Crystal record: Gd2GeMoO8 (I-4)

The starting structure is Materials Project mp-1224706.

VASP relaxed the atoms and the lattice in PBE+U, with PBE PAW potentials (O, Ge_d, Mo_pv, Gd), a 520 eV cutoff, Gaussian smearing of 0.05 eV, U = 4.38 eV on Mo d, U = 6 eV on Gd f and 5×5×5 k-points along the computed cell's own vectors. The spins are collinear and spin–orbit coupling is left out, so no moment has an orbital part. An atom's moment is the part within a sphere round it, so the atoms' moments needn't add up to the cell's. In a test, a search of spin orders like the one below ended with antiparallel spins for three in four known antiferromagnets, and with parallel ones for seven in eight ferromagnets.

Computing times, on virtual CPUs of a shared Intel Xeon server
Method | k-points | Work | Runs | Total CPU time
PBE+U (VASP) | 5×5×5 | 1 cell of 12 atoms, relaxed | 5 | 17 h
A total includes any relaxation, mostly from another method's geometry, and further runs for band edges, spin states, other properties or references, whose cells and meshes can differ.

The PBE+U formation energy is against the pure elements, each relaxed by the same method but with no U on Mo. It includes the fitted corrections of Wang et al. (2021) that the Materials Project uses: −0.687 eV for each O and −3.202 eV for each Mo. In a test on known compounds, such values lay typically 0.05 eV per atom from measured enthalpies, and over 0.18 in one case of ten. It doesn't show whether the crystal is stable against other compounds.

The crystal is tetragonal (I-4). Its 12-atom cell in fractional coordinates:
a, b, c = 5.189, 5.189, 6.747 Å; α, β, γ = 112.62°, 67.38°, 90°
O 0.9211 0.4989 0.6715
O 0.4073 0.1726 0.6715
O 0.7678 0.8255 0.1615
O 0.0707 0.3359 0.1615
O 0.3359 0.7678 0.8385
O 0.8255 0.0707 0.8385
O 0.4989 0.4073 0.3285
O 0.1726 0.9211 0.3285
Ge 0.25 0.25 0.5
Mo 0 0 0
Gd 0.75 0.75 0.5
Gd 0.5 0.5 0

Spin moments in μB, in the same order of atoms:
PBE+U: −0.01 −0.01 −0.01 −0.01 −0.01 −0.01 −0.01 −0.01 0.00 0.00 6.84 6.84

Net spin moment of the 12-atom cell: PBE+U gives 14.00 μB
Formation energy: PBE+U gives −2.930 eV/atom
Volume: PBE+U gives 12.70 Å³ per atom

In PBE+U the state given has parallel spins, and a gap at the computed k-points. Its spins started with sizes of 1 μB on Mo and 7 μB on Gd. The crystal was first relaxed from a start with parallel spins, and two other patterns of signs were then tried at that geometry. The first state is the one given. The nearest other had antiparallel spins that cancel, and lay within 1 meV per atom of Gd of it, above or below. So small a difference leaves the true order open. The relaxation kept the symmetry of the atoms and their starting spins. Any distortions of under 0.02 Å were then averaged out.